Relaxed structures: Sn2GeSiO8

In Sn2GeSiO8, one Ge atom in 4 was replaced by Ga, In or Sb. All runs used one cell of 48 atoms, in which the atoms and the lattice relaxed.

Ga substituting for Ge in Sn2GeSiO8 (Cmmm), 1 in 4, relaxed in r2SCAN (VASP):
{"group": "Fmmm", "cell": {"a": 12.05, "b": 12.73, "c": 12.961}, "sites": [["Ga", "4b", 0, 0, 0.5], ["Ge", "4a", 0, 0, 0], ["Ge", "8c", 0, 0.25, 0.25], ["O", "8h", 0, 0.1449, 0], ["O", "8h", 0, 0.1486, 0.5], ["O", "16k", 0.25, 0.1107, 0.25], ["O", "16m", 0, 0.1041, 0.2516], ["O", "16n", 0.1299, 0, 0.0903], ["O", "16n", 0.139, 0, 0.4086], ["O", "16o", 0.2487, 0.1411, 0], ["O", "32p", 0.1311, 0.2495, 0.1602], ["Si", "8f", 0.25, 0.25, 0.25], ["Si", "8g", 0.2497, 0, 0], ["Sn", "16n", 0.1277, 0, 0.2509], ["Sn", "16o", 0.1267, 0.2495, 0.5]]}

Ga substituting for Ge in Sn2GeSiO8 (Cmmm), 1 in 4, relaxed in PBEsol (Quantum ESPRESSO):
{"group": "Fmmm", "cell": {"a": 12.073, "b": 12.76, "c": 12.978}, "sites": [["Ga", "4b", 0, 0, 0.5], ["Ge", "4a", 0, 0, 0], ["Ge", "8c", 0, 0.25, 0.25], ["O", "8h", 0, 0.1451, 0], ["O", "8h", 0, 0.1486, 0.5], ["O", "16k", 0.25, 0.1105, 0.25], ["O", "16m", 0, 0.1039, 0.2516], ["O", "16n", 0.1301, 0, 0.0902], ["O", "16n", 0.1388, 0, 0.4089], ["O", "16o", 0.2487, 0.1413, 0], ["O", "32p", 0.1312, 0.2495, 0.1604], ["Si", "8f", 0.25, 0.25, 0.25], ["Si", "8g", 0.2496, 0, 0], ["Sn", "16n", 0.1277, 0, 0.251], ["Sn", "16o", 0.1267, 0.2494, 0.5]]}

In substituting for Ge in Sn2GeSiO8 (Cmmm), 1 in 4, relaxed in r2SCAN (VASP):
{"group": "Fmmm", "cell": {"a": 12.129, "b": 12.829, "c": 12.987}, "sites": [["Ge", "4a", 0, 0, 0], ["Ge", "8c", 0, 0.25, 0.25], ["In", "4b", 0, 0, 0.5], ["O", "8h", 0, 0.1423, 0], ["O", "8h", 0, 0.1582, 0.5], ["O", "16k", 0.25, 0.1112, 0.25], ["O", "16m", 0, 0.1033, 0.2545], ["O", "16n", 0.1288, 0, 0.0899], ["O", "16n", 0.1482, 0, 0.4058], ["O", "16o", 0.2499, 0.1415, 0.5], ["O", "32p", 0.131, 0.2483, 0.1605], ["Si", "8f", 0.25, 0.25, 0.25], ["Si", "8g", 0.2466, 0, 0], ["Sn", "16n", 0.1285, 0, 0.2494], ["Sn", "16o", 0.1274, 0.2464, 0]]}

In substituting for Ge in Sn2GeSiO8 (Cmmm), 1 in 4, relaxed in PBEsol (Quantum ESPRESSO):
{"group": "Fmmm", "cell": {"a": 12.146, "b": 12.852, "c": 13.002}, "sites": [["Ge", "4a", 0, 0, 0], ["Ge", "8c", 0, 0.25, 0.25], ["In", "4b", 0, 0, 0.5], ["O", "8h", 0, 0.1425, 0], ["O", "8h", 0, 0.1579, 0.5], ["O", "16k", 0.25, 0.111, 0.25], ["O", "16m", 0, 0.1031, 0.2545], ["O", "16n", 0.1291, 0, 0.0898], ["O", "16n", 0.1475, 0, 0.4062], ["O", "16o", 0.2499, 0.1417, 0.5], ["O", "32p", 0.1312, 0.2483, 0.1606], ["Si", "8f", 0.25, 0.25, 0.25], ["Si", "8g", 0.2467, 0, 0], ["Sn", "16n", 0.1284, 0, 0.2495], ["Sn", "16o", 0.1274, 0.2465, 0]]}

Sb substituting for Ge in Sn2GeSiO8 (Cmmm), 1 in 4, relaxed in r2SCAN (VASP):
{"group": "Fmmm", "cell": {"a": 12.122, "b": 12.817, "c": 13.033}, "sites": [["Ge", "4a", 0, 0, 0], ["Ge", "8c", 0, 0.25, 0.25], ["O", "8h", 0, 0.1432, 0], ["O", "8h", 0, 0.1545, 0.5], ["O", "16k", 0.25, 0.1101, 0.25], ["O", "16m", 0, 0.1032, 0.253], ["O", "16n", 0.1305, 0, 0.0893], ["O", "16n", 0.139, 0, 0.4076], ["O", "16o", 0.2482, 0.1401, 0.5], ["O", "32p", 0.131, 0.2488, 0.16], ["Sb", "4b", 0, 0, 0.5], ["Si", "8f", 0.25, 0.25, 0.25], ["Si", "8g", 0.2461, 0, 0], ["Sn", "16n", 0.1281, 0, 0.2476], ["Sn", "16o", 0.1285, 0.2452, 0]]}

Sb substituting for Ge in Sn2GeSiO8 (Cmmm), 1 in 4, relaxed in PBEsol (Quantum ESPRESSO):
{"group": "Fmmm", "cell": {"a": 12.148, "b": 12.848, "c": 13.056}, "sites": [["Ge", "4a", 0, 0, 0], ["Ge", "8c", 0, 0.25, 0.25], ["O", "8h", 0, 0.1434, 0], ["O", "8h", 0, 0.1549, 0.5], ["O", "16k", 0.25, 0.1098, 0.25], ["O", "16m", 0, 0.103, 0.2533], ["O", "16n", 0.1306, 0, 0.0891], ["O", "16n", 0.1393, 0, 0.4077], ["O", "16o", 0.248, 0.1403, 0.5], ["O", "32p", 0.1312, 0.2487, 0.1602], ["Sb", "4b", 0, 0, 0.5], ["Si", "8f", 0.25, 0.25, 0.25], ["Si", "8g", 0.2461, 0, 0], ["Sn", "16n", 0.1281, 0, 0.2474], ["Sn", "16o", 0.1286, 0.2449, 0]]}
